NiAuZn3 (P21/m)

The starting structure is a calculated one from the Alexandria database (agm005889127).

How was it computed?
r2SCAN: meta-GGA DFT (our DFT code), gave the structure
HSE06: hybrid DFT (our DFT code), at the r2SCAN geometry
PBEsol: plane-wave DFT (our DFT code), relaxed for itself
HISS+SOC: hybrid DFT (our DFT code), at the r2SCAN geometry

Computing times, on virtual CPUs of a shared AMD EPYC server
Method | k-points | One run
r2SCAN (our DFT code) | 5×8×5 | 1.8 min on 1 CPU
r2SCAN (VASP) | 5×8×5 | not given
PBEsol (our DFT code) | 5×8×5 | 49 s on 1 CPU
r2SCAN (our DFT code, second run) | 5×8×5 | 56 s on 1 CPU
HSE06 (our DFT code) | 5×8×5 | 3.3 min on 6 CPUs
HISS+SOC (our DFT code) | 5×8×5 | 6.5 min on 16 CPUs
One run is the wall time to compute the 10-atom cell from scratch, at fixed geometry with those k-points, plus any analysis of its bands, orbitals and charges, which differs between methods.

The properties listed below are for a state with no moment on Ni. HSE06 tends to make a metal's bands too wide and its moments too large, so a GGA is often nearer to measurement. HISS+SOC tends to make a metal's bands too wide and its moments too large, so a GGA is often nearer to measurement. HISS is a doubly range-separated hybrid on PBE, with exact exchange only at middle range. The density of states is a broadened average over interpolated bands, and can be 20% or more from the value at the Fermi level itself.

Where are the atoms?
data_NiAuZn3
_symmetry_space_group_name_H-M 'P21/m'
_symmetry_Int_Tables_number 11
_cell_length_a 5.982
_cell_length_b 3.683
_cell_length_c 6.247
_cell_angle_alpha 90
_cell_angle_beta 93.25
_cell_angle_gamma 90
loop_
_atom_site_label
_atom_site_fract_x
_atom_site_fract_y
_atom_site_fract_z
Ni1 0.2385 0.75 0.2783
Zn1 0.9664 0.25 0.1545
Zn2 0.5312 0.25 0.35
Zn3 0.1483 0.25 0.5415
Au1 0.6684 0.75 0.057

What does the calculation predict?
Property | Method and value
Formation energy (eV/atom) | r2SCAN gives −0.163, PBEsol gives −0.179
Volume per atom (Å³) | r2SCAN gives 13.74, PBEsol gives 13.53
Bulk modulus (GPa) | PBEsol gives 140
Density of states at E_F (states/eV per atom) | r2SCAN gives 0.28, HSE06 gives 0.21, PBEsol gives 0.30, HISS+SOC gives 0.20
Shear modulus (GPa) | PBEsol gives 35
Debye temperature from elasticity (K) | PBEsol gives 250
Highest phonon at Γ (cm⁻¹) | PBEsol gives 215

It has no band gap in r2SCAN. It has none in HSE06 or HISS+SOC either.

What is known of its stability?
At 0 K, PBEsol finds no imaginary vibration at the zone centre.